Relaxed structures: ScCo2Si2

In ScCo2Si2, one Co atom in 10 was replaced by Ni or Pt. All runs used one cell of 25 atoms, in which the atoms and the lattice relaxed.

Ni substituting for Co in ScCo2Si2 (I4/mmm), 1 in 10, relaxed in PBEsol (VASP):
{"group": "I-4", "cell": {"a": 8.33, "c": 9.563}, "sites": [["Co", "2b", 0, 0, 0.5], ["Co", "8g", 0.0992, 0.7015, 0.9998], ["Co", "8g", 0.0998, 0.6996, 0.5], ["Ni", "2a", 0, 0, 0], ["Sc", "2c", 0, 0.5, 0.25], ["Sc", "8g", 0.1001, 0.2008, 0.7485], ["Si", "4f", 0, 0.5, 0.6264], ["Si", "8g", 0.1005, 0.2002, 0.3744], ["Si", "8g", 0.1012, 0.2023, 0.1284]]}

Pt substituting for Co in ScCo2Si2 (I4/mmm), 1 in 10, relaxed in PBEsol (VASP):
{"group": "I-4", "cell": {"a": 8.386, "c": 9.602}, "sites": [["Co", "2b", 0, 0, 0.5], ["Co", "8g", 0.0976, 0.7006, 0.5021], ["Co", "8g", 0.1004, 0.6993, 0.9989], ["Pt", "2a", 0, 0, 0], ["Sc", "2c", 0, 0.5, 0.25], ["Sc", "8g", 0.0985, 0.2005, 0.7482], ["Si", "4f", 0, 0.5, 0.6268], ["Si", "8g", 0.1002, 0.2002, 0.3749], ["Si", "8g", 0.1052, 0.2121, 0.1308]]}
